Relaxed structures: RbKCdO2

Biaxial strain was applied to RbKCdO2 in the (001) plane. Positive strain is tensile. The atoms and the rest of the lattice relaxed, so that the only stress is the imposed one.

RbKCdO2 (I4mm), relaxed in HSE06 (VASP):
{"group": "I4mm", "cell": {"a": 4.047, "c": 14.397}, "sites": [["Cd", "2a", 0, 0, 0.3298], ["K", "2a", 0, 0, 0.6578], ["O", "2a", 0, 0, 0.1931], ["O", "2a", 0, 0, 0.4665], ["Rb", "2a", 0, 0, 0.0018]]}

RbKCdO2 (I4mm), relaxed in PBEsol (VASP):
{"group": "I4mm", "cell": {"a": 3.987, "c": 14.239}, "sites": [["Cd", "2a", 0, 0, 0.3297], ["K", "2a", 0, 0, 0.6593], ["O", "2a", 0, 0, 0.1916], ["O", "2a", 0, 0, 0.4677], ["Rb", "2a", 0, 0, 0.0008]]}

RbKCdO2 (I4mm), relaxed in mBEEF (VASP):
{"group": "I4mm", "cell": {"a": 4.085, "c": 14.359}, "sites": [["Cd", "2a", 0, 0, 0.3298], ["K", "2a", 0, 0, 0.6592], ["O", "2a", 0, 0, 0.1927], ["O", "2a", 0, 0, 0.4669], ["Rb", "2a", 0, 0, 0.0004]]}

RbKCdO2 (I4mm), relaxed in revTPSS (VASP):
{"group": "I4mm", "cell": {"a": 4.046, "c": 14.412}, "sites": [["Cd", "2a", 0, 0, 0.3297], ["K", "2a", 0, 0, 0.6599], ["O", "2a", 0, 0, 0.1919], ["O", "2a", 0, 0, 0.4674], ["Rb", "2a", 0, 0, 0.0001]]}

RbKCdO2 (I4mm), relaxed in PBEsol+D3(BJ) (SIESTA):
{"group": "I4mm", "cell": {"a": 3.875, "c": 14.238}, "sites": [["Cd", "2a", 0, 0, 0.3293], ["K", "2a", 0, 0, 0.6594], ["O", "2a", 0, 0, 0.1914], ["O", "2a", 0, 0, 0.4669], ["Rb", "2a", 0, 0, 0.002]]}

RbKCdO2 (I4mm), -3% biaxial strain in the (001) plane, relaxed in HSE06 (VASP):
{"group": "I4mm", "cell": {"a": 3.926, "c": 14.675}, "sites": [["Cd", "2a", 0, 0, 0.329], ["K", "2a", 0, 0, 0.6589], ["O", "2a", 0, 0, 0.1946], ["O", "2a", 0, 0, 0.463], ["Rb", "2a", 0, 0, 0.0036]]}

RbKCdO2 (I4mm), -3% biaxial strain in the (001) plane, relaxed in PBEsol (VASP):
{"group": "I4mm", "cell": {"a": 3.868, "c": 14.528}, "sites": [["Cd", "2a", 0, 0, 0.3287], ["K", "2a", 0, 0, 0.66], ["O", "2a", 0, 0, 0.1931], ["O", "2a", 0, 0, 0.4639], ["Rb", "2a", 0, 0, 0.0033]]}

RbKCdO2 (I4mm), -3% biaxial strain in the (001) plane, relaxed in r2SCAN (VASP):
{"group": "I4mm", "cell": {"a": 3.879, "c": 14.661}, "sites": [["Cd", "2a", 0, 0, 0.3288], ["K", "2a", 0, 0, 0.6588], ["O", "2a", 0, 0, 0.1939], ["O", "2a", 0, 0, 0.4632], ["Rb", "2a", 0, 0, 0.0043]]}

RbKCdO2 (I4mm), -3% biaxial strain in the (001) plane, relaxed in mBEEF (VASP):
{"group": "I4mm", "cell": {"a": 3.962, "c": 14.628}, "sites": [["Cd", "2a", 0, 0, 0.329], ["K", "2a", 0, 0, 0.6599], ["O", "2a", 0, 0, 0.1942], ["O", "2a", 0, 0, 0.4635], ["Rb", "2a", 0, 0, 0.0025]]}

RbKCdO2 (I4mm), -3% biaxial strain in the (001) plane, relaxed in revTPSS (VASP):
{"group": "I4mm", "cell": {"a": 3.924, "c": 14.701}, "sites": [["Cd", "2a", 0, 0, 0.3287], ["K", "2a", 0, 0, 0.6609], ["O", "2a", 0, 0, 0.1934], ["O", "2a", 0, 0, 0.4637], ["Rb", "2a", 0, 0, 0.0023]]}

RbKCdO2 (I4mm), -3% biaxial strain in the (001) plane, relaxed in PBEsol+D3(BJ) (SIESTA):
{"group": "I4mm", "cell": {"a": 3.759, "c": 14.553}, "sites": [["Cd", "2a", 0, 0, 0.3283], ["K", "2a", 0, 0, 0.6597], ["O", "2a", 0, 0, 0.1931], ["O", "2a", 0, 0, 0.4628], ["Rb", "2a", 0, 0, 0.0051]]}

RbKCdO2 (I4mm), -1.5% biaxial strain in the (001) plane, relaxed in HSE06 (VASP):
{"group": "I4mm", "cell": {"a": 3.987, "c": 14.52}, "sites": [["Cd", "2a", 0, 0, 0.3295], ["K", "2a", 0, 0, 0.6582], ["O", "2a", 0, 0, 0.1938], ["O", "2a", 0, 0, 0.4649], ["Rb", "2a", 0, 0, 0.0026]]}

RbKCdO2 (I4mm), -1.5% biaxial strain in the (001) plane, relaxed in PBEsol (VASP):
{"group": "I4mm", "cell": {"a": 3.927, "c": 14.371}, "sites": [["Cd", "2a", 0, 0, 0.3293], ["K", "2a", 0, 0, 0.6595], ["O", "2a", 0, 0, 0.1923], ["O", "2a", 0, 0, 0.4659], ["Rb", "2a", 0, 0, 0.002]]}

RbKCdO2 (I4mm), -1.5% biaxial strain in the (001) plane, relaxed in r2SCAN (VASP):
{"group": "I4mm", "cell": {"a": 3.939, "c": 14.506}, "sites": [["Cd", "2a", 0, 0, 0.3293], ["K", "2a", 0, 0, 0.6585], ["O", "2a", 0, 0, 0.1931], ["O", "2a", 0, 0, 0.4652], ["Rb", "2a", 0, 0, 0.0029]]}

RbKCdO2 (I4mm), -1.5% biaxial strain in the (001) plane, relaxed in mBEEF (VASP):
{"group": "I4mm", "cell": {"a": 4.024, "c": 14.482}, "sites": [["Cd", "2a", 0, 0, 0.3295], ["K", "2a", 0, 0, 0.6594], ["O", "2a", 0, 0, 0.1934], ["O", "2a", 0, 0, 0.4653], ["Rb", "2a", 0, 0, 0.0013]]}

RbKCdO2 (I4mm), -1.5% biaxial strain in the (001) plane, relaxed in revTPSS (VASP):
{"group": "I4mm", "cell": {"a": 3.984, "c": 14.546}, "sites": [["Cd", "2a", 0, 0, 0.3293], ["K", "2a", 0, 0, 0.6603], ["O", "2a", 0, 0, 0.1926], ["O", "2a", 0, 0, 0.4657], ["Rb", "2a", 0, 0, 0.0012]]}

RbKCdO2 (I4mm), -1.5% biaxial strain in the (001) plane, relaxed in PBEsol+D3(BJ) (SIESTA):
{"group": "I4mm", "cell": {"a": 3.817, "c": 14.39}, "sites": [["Cd", "2a", 0, 0, 0.3287], ["K", "2a", 0, 0, 0.6596], ["O", "2a", 0, 0, 0.1922], ["O", "2a", 0, 0, 0.4649], ["Rb", "2a", 0, 0, 0.0036]]}

RbKCdO2 (I4mm), +1.5% biaxial strain in the (001) plane, relaxed in HSE06 (VASP):
{"group": "I4mm", "cell": {"a": 4.108, "c": 14.291}, "sites": [["Cd", "2a", 0, 0, 0.3301], ["K", "2a", 0, 0, 0.6575], ["O", "2a", 0, 0, 0.1925], ["O", "2a", 0, 0, 0.4678], ["Rb", "2a", 0, 0, 0.0011]]}

RbKCdO2 (I4mm), +1.5% biaxial strain in the (001) plane, relaxed in PBEsol (VASP):
{"group": "I4mm", "cell": {"a": 4.047, "c": 14.125}, "sites": [["Cd", "2a", 0, 0, 0.33], ["K", "2a", 0, 0, 0.6591], ["O", "2a", 0, 0, 0.1909], ["O", "2a", 0, 0, 0.4691], ["Rb", "2a", 0, 0, 0.9998]]}

RbKCdO2 (I4mm), +1.5% biaxial strain in the (001) plane, relaxed in r2SCAN (VASP):
{"group": "I4mm", "cell": {"a": 4.059, "c": 14.259}, "sites": [["Cd", "2a", 0, 0, 0.33], ["K", "2a", 0, 0, 0.6583], ["O", "2a", 0, 0, 0.1917], ["O", "2a", 0, 0, 0.4683], ["Rb", "2a", 0, 0, 0.0006]]}

RbKCdO2 (I4mm), +1.5% biaxial strain in the (001) plane, relaxed in mBEEF (VASP):
{"group": "I4mm", "cell": {"a": 4.146, "c": 14.252}, "sites": [["Cd", "2a", 0, 0, 0.3301], ["K", "2a", 0, 0, 0.6591], ["O", "2a", 0, 0, 0.192], ["O", "2a", 0, 0, 0.4682], ["Rb", "2a", 0, 0, 0.9996]]}

RbKCdO2 (I4mm), +1.5% biaxial strain in the (001) plane, relaxed in revTPSS (VASP):
{"group": "I4mm", "cell": {"a": 4.106, "c": 14.302}, "sites": [["Cd", "2a", 0, 0, 0.33], ["K", "2a", 0, 0, 0.6597], ["O", "2a", 0, 0, 0.1912], ["O", "2a", 0, 0, 0.4688], ["Rb", "2a", 0, 0, 0.9992]]}

RbKCdO2 (I4mm), +1.5% biaxial strain in the (001) plane, relaxed in PBEsol+D3(BJ) (SIESTA):
{"group": "I4mm", "cell": {"a": 3.933, "c": 14.115}, "sites": [["Cd", "2a", 0, 0, 0.3297], ["K", "2a", 0, 0, 0.6594], ["O", "2a", 0, 0, 0.1907], ["O", "2a", 0, 0, 0.4686], ["Rb", "2a", 0, 0, 0.0006]]}

RbKCdO2 (I4mm), +3% biaxial strain in the (001) plane, relaxed in HSE06 (VASP):
{"group": "I4mm", "cell": {"a": 4.169, "c": 14.192}, "sites": [["Cd", "2a", 0, 0, 0.3304], ["K", "2a", 0, 0, 0.6573], ["O", "2a", 0, 0, 0.1919], ["O", "2a", 0, 0, 0.469], ["Rb", "2a", 0, 0, 0.0005]]}

RbKCdO2 (I4mm), +3% biaxial strain in the (001) plane, relaxed in PBEsol (VASP):
{"group": "I4mm", "cell": {"a": 4.107, "c": 14.027}, "sites": [["Cd", "2a", 0, 0, 0.3303], ["K", "2a", 0, 0, 0.6591], ["O", "2a", 0, 0, 0.1903], ["O", "2a", 0, 0, 0.4704], ["Rb", "2a", 0, 0, 0.999]]}

RbKCdO2 (I4mm), +3% biaxial strain in the (001) plane, relaxed in r2SCAN (VASP):
{"group": "I4mm", "cell": {"a": 4.119, "c": 14.16}, "sites": [["Cd", "2a", 0, 0, 0.3303], ["K", "2a", 0, 0, 0.6584], ["O", "2a", 0, 0, 0.1911], ["O", "2a", 0, 0, 0.4695], ["Rb", "2a", 0, 0, 0.9997]]}

RbKCdO2 (I4mm), +3% biaxial strain in the (001) plane, relaxed in mBEEF (VASP):
{"group": "I4mm", "cell": {"a": 4.207, "c": 14.158}, "sites": [["Cd", "2a", 0, 0, 0.3303], ["K", "2a", 0, 0, 0.659], ["O", "2a", 0, 0, 0.1914], ["O", "2a", 0, 0, 0.4693], ["Rb", "2a", 0, 0, 0.999]]}

RbKCdO2 (I4mm), +3% biaxial strain in the (001) plane, relaxed in revTPSS (VASP):
{"group": "I4mm", "cell": {"a": 4.166, "c": 14.206}, "sites": [["Cd", "2a", 0, 0, 0.3303], ["K", "2a", 0, 0, 0.6595], ["O", "2a", 0, 0, 0.1907], ["O", "2a", 0, 0, 0.47], ["Rb", "2a", 0, 0, 0.9985]]}

RbKCdO2 (I4mm), +3% biaxial strain in the (001) plane, relaxed in PBEsol+D3(BJ) (SIESTA):
{"group": "I4mm", "cell": {"a": 3.991, "c": 14.005}, "sites": [["Cd", "2a", 0, 0, 0.33], ["K", "2a", 0, 0, 0.6596], ["O", "2a", 0, 0, 0.19], ["O", "2a", 0, 0, 0.47], ["Rb", "2a", 0, 0, 0.9994]]}

RbKCdO2 (I4mm), +3% biaxial strain in the (001) plane, other dimensions held, relaxed in HSE06 (VASP):
{"group": "I4mm", "cell": {"a": 4.169, "c": 14.397}, "sites": [["Cd", "2a", 0, 0, 0.3302], ["K", "2a", 0, 0, 0.6572], ["O", "2a", 0, 0, 0.1932], ["O", "2a", 0, 0, 0.4672], ["Rb", "2a", 0, 0, 0.0012]]}

RbKCdO2 (I4mm), +3% biaxial strain in the (001) plane, other dimensions held, relaxed in PBEsol (VASP):
{"group": "I4mm", "cell": {"a": 4.107, "c": 14.238}, "sites": [["Cd", "2a", 0, 0, 0.3301], ["K", "2a", 0, 0, 0.6589], ["O", "2a", 0, 0, 0.1917], ["O", "2a", 0, 0, 0.4685], ["Rb", "2a", 0, 0, 0.9999]]}

RbKCdO2 (I4mm), +3% biaxial strain in the (001) plane, other dimensions held, relaxed in r2SCAN (VASP):
{"group": "I4mm", "cell": {"a": 4.119, "c": 14.373}, "sites": [["Cd", "2a", 0, 0, 0.3301], ["K", "2a", 0, 0, 0.6583], ["O", "2a", 0, 0, 0.1925], ["O", "2a", 0, 0, 0.4676], ["Rb", "2a", 0, 0, 0.0006]]}

RbKCdO2 (I4mm), +3% biaxial strain in the (001) plane, other dimensions held, relaxed in mBEEF (VASP):
{"group": "I4mm", "cell": {"a": 4.207, "c": 14.359}, "sites": [["Cd", "2a", 0, 0, 0.3301], ["K", "2a", 0, 0, 0.6587], ["O", "2a", 0, 0, 0.1927], ["O", "2a", 0, 0, 0.4676], ["Rb", "2a", 0, 0, 0.9998]]}

RbKCdO2 (I4mm), +3% biaxial strain in the (001) plane, other dimensions held, relaxed in revTPSS (VASP):
{"group": "I4mm", "cell": {"a": 4.166, "c": 14.414}, "sites": [["Cd", "2a", 0, 0, 0.3301], ["K", "2a", 0, 0, 0.6595], ["O", "2a", 0, 0, 0.192], ["O", "2a", 0, 0, 0.4682], ["Rb", "2a", 0, 0, 0.9993]]}

RbKCdO2 (I4mm), +3% biaxial strain in the (001) plane, other dimensions held, relaxed in PBEsol+D3(BJ) (SIESTA):
{"group": "I4mm", "cell": {"a": 3.991, "c": 14.238}, "sites": [["Cd", "2a", 0, 0, 0.3297], ["K", "2a", 0, 0, 0.6597], ["O", "2a", 0, 0, 0.1914], ["O", "2a", 0, 0, 0.4679], ["Rb", "2a", 0, 0, 0.0002]]}
